Relaxed structures: H2Cu3O2F4

One point defect at a time was put into H2Cu3O2F4: O vacancy; Cu vacancy (site 2 of 2). The perfect cell has 44 atoms. Its lattice was held, and the atoms relaxed.

A neutral O vacancy in H2Cu3O2F4 (P21/c), 44-atom cell, spin-polarized, not the ground state, relaxed in r2SCAN (doubtful: the result may have an error that comes from the set-up or the analysis):
43
Lattice="5.5019 4.8018 0.0054 5.5019 -4.8018 0.0054 -0.345 0 -8.3679" pbc="T T T"
Cu 5.181 0.008 -8.36
Cu -0.248 -0.025 -8.342
O 6.941 -0.788 -8.203
O 1.472 -0.873 -8.072
H 6.821 -1.739 -7.961
H 6.808 3.002 -7.775
F 6.272 -3.099 -7.234
F 6.183 1.704 -7.059
Cu 7.976 0.248 -6.88
Cu 2.432 0.301 -6.887
F 4.43 -0.88 -6.781
F 4.549 3.935 -6.736
F 3.249 1.649 -5.832
Cu 5.329 -2.147 -5.72
F 8.937 1.455 -5.669
Cu 5.316 2.602 -5.616
F 7.052 -0.648 -5.448
F 1.991 -0.56 -5.092
H 6.285 0.598 -4.552
H 0.846 0.779 -4.537
O 6.241 -3.073 -4.344
Cu 8.046 -2.23 -4.252
O 6.226 1.542 -4.304
H 2.814 -0.088 -4.146
Cu 8.168 2.108 -4.044
O 4.349 3.248 -4.018
H 9.758 -0.614 -3.743
F 3.4 0.31 -3.404
F 9.197 0.696 -2.885
Cu 5.427 -2.609 -2.703
Cu 5.348 2.189 -2.705
F 7.376 -1.413 -2.626
F 2.017 -1.731 -2.522
F 0.835 0.727 -1.591
F 6.19 0.896 -1.575
Cu 2.795 -0.406 -1.429
Cu 8.302 -0.218 -1.421
F 4.553 -1.719 -1.305
F 4.505 3.046 -1.238
H 3.888 1.71 -0.495
H 3.968 -3.054 -0.373
O 3.764 0.77 -0.227
O 9.341 0.812 -0.105

A neutral O vacancy in H2Cu3O2F4 (P21/c), 44-atom cell, spin-polarized, not the ground state, relaxed in PBEsol (doubtful: the result may have an error that comes from the set-up or the analysis):
43
Lattice="5.5 4.846 0.02 5.5 -4.846 0.02 -0.3672 0 -8.3264" pbc="T T T"
Cu -0.273 -0.016 -8.297
Cu 5.155 0 -8.299
O 6.902 -0.768 -8.11
O 1.447 -0.827 -8.04
H 6.768 -1.74 -7.832
H 6.773 3.072 -7.696
F 6.268 -3.031 -7.197
F 6.229 1.827 -7.036
Cu 2.412 0.355 -6.866
Cu 7.947 0.289 -6.825
F 4.399 -0.859 -6.691
F 4.534 4.02 -6.657
F 3.255 1.695 -5.81
Cu 5.305 -2.134 -5.662
F 8.925 1.504 -5.61
Cu 5.319 2.667 -5.569
F 7.011 -0.574 -5.363
F 1.873 -0.422 -5.042
H 6.333 0.631 -4.597
H 0.907 0.834 -4.577
O 6.241 -3.054 -4.323
O 6.251 1.587 -4.293
Cu 8.036 -2.243 -4.207
H 2.732 -0.091 -4.114
Cu 8.151 2.061 -3.961
O 4.329 3.241 -3.969
H 9.733 -0.652 -3.638
F 3.381 0.239 -3.353
F 9.212 0.609 -2.869
Cu 5.424 -2.681 -2.68
Cu 5.316 2.153 -2.692
F 7.354 -1.461 -2.558
F 2.018 -1.805 -2.482
F 0.814 0.705 -1.613
F 6.174 0.85 -1.589
Cu 2.795 -0.441 -1.417
Cu 8.302 -0.274 -1.369
F 4.522 -1.86 -1.262
F 4.448 2.969 -1.202
H 3.921 1.698 -0.53
H 3.986 -3.118 -0.439
O 3.778 0.74 -0.228
O 9.343 0.784 -0.097

A neutral Cu vacancy (site 2 of 2) in H2Cu3O2F4 (P21/c), 44-atom cell, spin-polarized, not the ground state, relaxed in r2SCAN:
43
Lattice="5.5019 4.8018 0.0054 5.5019 -4.8018 0.0054 -0.345 0 -8.3679" pbc="T T T"
Cu 5.164 -4.775 -8.348
O 1.411 -0.835 -8.344
Cu 5.095 0.044 -8.345
O 6.834 -0.816 -8.126
H 6.787 3.027 -8.073
H 6.731 -1.759 -7.853
F 6.506 -3.357 -7.242
F 6.15 1.727 -7.128
F 4.034 -0.851 -7
Cu 2.44 0.25 -6.967
F 4.445 3.802 -6.861
Cu 7.889 0.197 -6.8
F 8.814 1.392 -5.675
F 3.301 1.465 -5.748
Cu 5.345 2.637 -5.654
F 1.65 -0.773 -5.558
F 7.165 -0.681 -5.3
H 6.482 0.646 -4.563
O 6.346 1.599 -4.325
O 6.345 -3.271 -4.177
Cu 2.641 -2.398 -4.232
Cu 8.026 -2.362 -4.2
H 1.006 0.573 -4.115
O 4.316 3.229 -4.075
O 4.381 -1.633 -3.989
H 9.672 -0.63 -3.826
H 4.244 -0.733 -3.617
F 3.592 0.72 -2.973
F 9.04 0.663 -2.857
Cu 5.331 -2.625 -2.78
F 1.847 -1.349 -2.776
Cu 5.342 2.195 -2.735
F 7.388 -1.472 -2.55
F 6.139 -3.802 -1.597
Cu 2.732 -0.18 -1.548
F 6.231 0.991 -1.504
F 4.516 -1.726 -1.402
Cu 8.22 -0.23 -1.382
F 4.547 3.132 -1.269
H 3.859 1.843 -0.492
H 3.84 -3.054 -0.28
O 3.718 0.896 -0.251
O 9.237 0.804 -0.056

A neutral Cu vacancy (site 2 of 2) in H2Cu3O2F4 (P21/c), 44-atom cell, spin-polarized, not the ground state, relaxed in PBEsol:
43
Lattice="5.5 4.846 0.02 5.5 -4.846 0.02 -0.3672 0 -8.3264" pbc="T T T"
Cu 5.136 -4.823 -8.302
O 1.363 -0.8 -8.261
Cu 5.069 0.016 -8.275
O 6.8 -0.818 -8.042
H 6.72 3.094 -7.921
H 6.721 -1.794 -7.732
F 6.536 -3.239 -7.248
F 6.158 1.878 -7.091
F 4.02 -0.773 -6.858
Cu 2.422 0.342 -6.909
Cu 7.845 0.268 -6.794
F 4.419 3.947 -6.756
F 8.711 1.514 -5.677
F 3.31 1.587 -5.671
Cu 5.345 2.752 -5.582
F 1.491 -0.59 -5.456
F 7.06 -0.49 -5.259
H 6.534 0.698 -4.624
H 0.983 0.68 -4.465
O 6.368 1.677 -4.302
O 6.397 -3.204 -4.185
Cu 2.612 -2.401 -4.199
Cu 8.062 -2.392 -4.112
O 4.313 -1.709 -3.954
O 4.307 3.228 -3.981
H 4.174 -0.791 -3.556
H 9.64 -0.672 -3.609
F 3.674 0.568 -2.928
Cu 5.299 -2.732 -2.774
F 9.091 0.503 -2.837
F 1.909 -1.474 -2.689
Cu 5.327 2.129 -2.71
F 7.389 -1.555 -2.493
F 6.12 -3.945 -1.607
Cu 2.744 -0.248 -1.484
F 6.242 0.911 -1.503
F 4.433 -1.925 -1.317
Cu 8.219 -0.308 -1.332
F 4.496 3.026 -1.224
H 3.925 1.817 -0.557
H 3.866 -3.132 -0.434
O 3.747 0.859 -0.255
O 9.23 0.772 -0.073
